Crystal record: BaMn6Ni3P5 (P63/mmc)

The starting structure is that of BaNi9P5 (P63/mmc), with the Ni on one of its sites replaced by Mn.

Method
VASP relaxed the atoms and the lattice in PBE, with PBE PAW potentials (P, Mn_pv, Ni_pv, Ba_sv_GW), a 520 eV cutoff, Gaussian smearing of 0.1 eV and 5×5×3 k-points along the computed cell's own vectors. The spins are collinear and spin–orbit coupling is left out, so no moment has an orbital part. An atom's moment is the part within a sphere round it, so the atoms' moments needn't add up to the cell's. In a test, such moments on V to Ni lay typically 0.2 to 0.4 μB from measured ordered moments. In a test, a search of spin orders like the one below ended with antiparallel spins for three in four known antiferromagnets, and with parallel ones for seven in eight ferromagnets.

Computing times, on virtual CPUs of a shared Intel Xeon server
Method | k-points | Work | Runs | Total CPU time
PBE (VASP) | 5×5×3 | 1 cell of 30 atoms, relaxed | 4 | 6.9 h
A total includes any relaxation, mostly from another method's geometry, and further runs for band edges, spin states, other properties or references, whose cells and meshes can differ.

The PBE formation energy is against the pure elements, each relaxed by the same method, and has no fitted corrections. In a test on known compounds, such values lay typically 0.05 eV per atom from measured enthalpies, and over 0.18 in one case of ten. It doesn't show whether the crystal is stable against other compounds.

Structure
The crystal is hexagonal (P63/mmc). Its 30-atom cell in JSON:
{"lattice_angstrom": [[6.7626, 0.0, 0.0], [-3.3813, 5.8566, 0.0], [0.0, 0.0, 10.2376]], "species": ["P", "P", "P", "P", "P", "P", "P", "P", "P", "P", "Mn", "Mn", "Mn", "Mn", "Mn", "Mn", "Mn", "Mn", "Mn", "Mn", "Mn", "Mn", "Ni", "Ni", "Ni", "Ni", "Ni", "Ni", "Ba", "Ba"], "fractional": [[0.3448, 0.1724, 0.25], [0.1724, 0.3448, 0.75], [0.8276, 0.6552, 0.25], [0.6552, 0.8276, 0.75], [0.6667, 0.3333, 0.9293], [0.3333, 0.6667, 0.4293], [0.3333, 0.6667, 0.0707], [0.6667, 0.3333, 0.5707], [0.1724, 0.8276, 0.75], [0.8276, 0.1724, 0.25], [0.919, 0.4595, 0.3948], [0.4595, 0.5405, 0.6052], [0.081, 0.5405, 0.6052], [0.5405, 0.4595, 0.1052], [0.919, 0.4595, 0.1052], [0.4595, 0.919, 0.8948], [0.4595, 0.5405, 0.8948], [0.5405, 0.4595, 0.3948], [0.5405, 0.081, 0.3948], [0.081, 0.5405, 0.8948], [0.4595, 0.919, 0.6052], [0.5405, 0.081, 0.1052], [0.4033, 0.2017, 0.75], [0.2017, 0.4033, 0.25], [0.2017, 0.7983, 0.25], [0.7983, 0.2017, 0.75], [0.7983, 0.5967, 0.75], [0.5967, 0.7983, 0.25], [0.0, 0.0, 0.0], [0.0, 0.0, 0.5]]}

Spin moments in μB, in the same order of atoms:
PBE: −0.04 −0.04 −0.04 −0.04 −0.04 −0.04 −0.04 −0.04 −0.04 −0.04 0.91 0.91 0.91 0.91 0.91 0.91 0.91 0.91 0.91 0.91 0.91 0.91 0.07 0.07 0.07 0.07 0.07 0.07 −0.01 −0.01

Results
Net spin moment of the 30-atom cell: PBE gives 11.12 μB
Formation energy: PBE gives −0.544 eV/atom
Volume: PBE gives 13.52 Å³ per atom

In PBE the state given has parallel spins, and no gap or one of under 0.1 eV. Its spins started with sizes of 4 μB on Mn and 1.5 μB on Ni. The crystal was first relaxed from a start with parallel spins, and two other patterns of signs were then tried at that geometry. The first state is the one given. The nearest other had antiparallel spins that cancel, and lay 3 meV per atom of Mn above it. So small a difference leaves the true order open. The relaxation kept the symmetry of the atoms and their starting spins. Any distortions of under 0.02 Å were then averaged out.